FeNbS2Se2 (P-6m2)

FeNbS2Se2 was derived from FeTaS2Se2 (P-6m2; itself made from MoS2 by substitution) by replacing Ta by Nb.

Method
Structure relaxed by rVV10 in our DFT code.

Computing times, on virtual CPUs of a shared Intel Xeon (Granite Rapids) server
Method | k-points | One run
rVV10 (our DFT code) | 12×12×3 | 2.2 min on 1 CPU
One run is the wall time to compute the 6-atom cell from scratch, at fixed geometry with those k-points, plus any analysis of its bands, orbitals and charges, which differs between methods.

The density of states is a broadened average over interpolated bands, and can be 20% or more from the value at the Fermi level itself. The formation energy's elemental references include the S8 molecule. Bulk FeNbS2Se2 was computed with parallel spins. At its relaxed geometry under rVV10, the lower of two antiparallel starts ends within 15 meV per magnetic atom, so the true order is left open. The geometry comes from the rVV10 functional, which tends to make lattice constants too large, by up to about 3%.

Structure
The crystal is hexagonal (P-6m2). Its primitive cell in extended XYZ format, in Å:
6
Lattice="3.3638 0 0 -1.6819 2.9131 0 0 0 12.0901" pbc="T T T"
S 1.682 0.971 4.469
S 1.682 0.971 7.621
Fe 1.682 0.971 0
Se 0 1.942 1.481
Se 0 1.942 10.609
Nb 0 1.942 6.045

Properties
Method | Formation energy (eV/atom) | Spin moment per atom (μB) | Volume per atom (Å³) | Density of states at E_F (states/eV per atom)
rVV10 | −0.677 | 0.27 | 19.75 | 0.71

It has no band gap in rVV10, and the states at the Fermi level are mainly Nb d and Fe d. Local-orbital PBE in the program CP2K has no result, as it failed a test of convergence.